Crystal record: Pd6CuAuIn2 (C2)

This crystal was modelled from Pd3CuSn (C2/c) by replacing Sn by In, then making a 1 + 1 superlattice of Cu and Au (001) planes (on the ordered crystal's own axes).

Our DFT code relaxed the cell in r2SCAN, with our DFT code's soft PAW datasets, plane waves to 500 eV, Gaussian smearing of 0.1 eV. A copy was also relaxed with the hybrid HSE06 (our DFT code) and PBEsol (our DFT code).

Computing times, on virtual CPUs of a shared AMD EPYC server
Method | k-points | One run
r2SCAN (our DFT code) | 7×7×7 | 4.3 min on 1 CPU
r2SCAN (VASP) | 7×7×7 | not given
PBEsol (our DFT code) | 7×7×7 | 2.9 min on 1 CPU
r2SCAN-L (VASP) | 7×7×7 | not given
r2SCAN+SOC (our DFT code) | 7×7×7 | 3.3 min on 4 CPUs
HSE06 (our DFT code) | 7×7×7 | 2.1 min on 12 CPUs
One run is the wall time to compute the 10-atom cell from scratch, at fixed geometry with those k-points, plus any analysis of its bands, orbitals and charges, which differs between methods.

HSE06 tends to make a metal's bands too wide and its moments too large, so a GGA is often nearer to measurement. The density of states is a broadened average over interpolated bands, and can be 20% or more from the value at the Fermi level itself. The k-mesh alone can make changes of about 3% in the density of states, so its trend here is hardly resolved.

Method | Formation energy (eV/atom) | Volume per atom (Å³) | Density of states within 0.4 eV of E_F (states/eV per atom)
r2SCAN | −0.384 | 15.77 | 0.38
HSE06 | −0.503 | 15.88 | 0.28
PBEsol | −0.352 | 15.43 | 0.43

It has no band gap in r2SCAN. It has none in HSE06 either.

At 0 K, the machine-learned potential MACE-MPA-0 finds no imaginary vibration in a supercell of 80 atoms.

data_Pd6CuAuIn2
_symmetry_space_group_name_H-M 'C2'
_symmetry_Int_Tables_number 5
_cell_length_a 4.722
_cell_length_b 14.579
_cell_length_c 4.724
_cell_angle_alpha 90
_cell_angle_beta 104.02
_cell_angle_gamma 90
loop_
_atom_site_label
_atom_site_fract_x
_atom_site_fract_y
_atom_site_fract_z
Au1 0 0.8532 0
Cu1 0 0.1445 0.5
Pd1 0 0.0532 0
Pd2 0 0.9529 0.5
Pd3 0 0.2462 0
Pd4 0 0.7474 0.5
Pd5 0 0.4495 0
Pd6 0 0.5547 0.5
In1 0 0.6474 0
In2 0 0.3509 0.5